Relaxed structures: CoFe

The Fe and Co atoms of CoFe were arranged in different patterns on the sites that they share. All patterns used one cell of 8 atoms, and the atoms and the lattice relaxed.

CoFe (C2/c), spin-polarized, relaxed in PBE (VASP):
{"group": "C2/c", "cell": {"a": 4.903, "b": 8.055, "c": 2.83, "beta": 125.24}, "sites": [["Co", "4e", 0, 0.3729, 0.75], ["Fe", "4e", 0, 0.1249, 0.25]]}

CoFe (C2/m), spin-polarized, relaxed in PBE (VASP):
{"group": "C2/m", "cell": {"a": 4.916, "b": 8.033, "c": 4.894, "beta": 109.32}, "sites": [["Co", "4h", 0, 0.2452, 0.5], ["Co", "4i", 0.2493, 0, 0.2485], ["Fe", "4g", 0, 0.2479, 0], ["Fe", "4i", 0.2471, 0.5, 0.2524]]}

CoFe (P-1), spin-polarized, relaxed in PBE (VASP):
{"group": "P-1", "cell": {"a": 2.461, "b": 2.464, "c": 4.0, "alpha": 89.95, "beta": 89.91, "gamma": 69.9}, "sites": [["Co", "1e", 0.5, 0.5, 0], ["Fe", "1b", 0, 0, 0.5]]}
